Relaxed structures: V

The outermost plane of V on both faces of a (110) film of V was replaced by Mn or W. The film has 5 atoms in its cell. They relaxed, at the in-plane lattice that an earlier step gave it.

A (110) film of V, about 11 Å thick, relaxed in PBE (GPAW):
5
Lattice="2.5966 0 0 -0.8655 2.4481 0 0 0 21.4958" pbc="T T F"
V 0.866 1.224 6.617
V 0 0 8.631
V 0.866 1.224 10.748
V 0 0 12.865
V 0.866 1.224 14.879

A (110) film of V, about 11 Å thick, with Mn for the outermost V, relaxed in PBE (GPAW):
5
Lattice="2.5966 0 0 -0.8655 2.4481 0 0 0 21.2192" pbc="T T F"
Mn 0.866 1.224 6.657
V 0 0 8.437
V 0.866 1.224 10.61
V 0 0 12.782
Mn 0.866 1.224 14.563

A (110) film of V, about 11 Å thick, with W for the outermost V, relaxed in PBE (GPAW):
5
Lattice="2.5966 0 0 -0.8655 2.4481 0 0 0 21.2192" pbc="T T F"
W 0.866 1.224 6.301
V 0 0 8.503
V 0.866 1.224 10.61
V 0 0 12.716
W 0.866 1.224 14.919
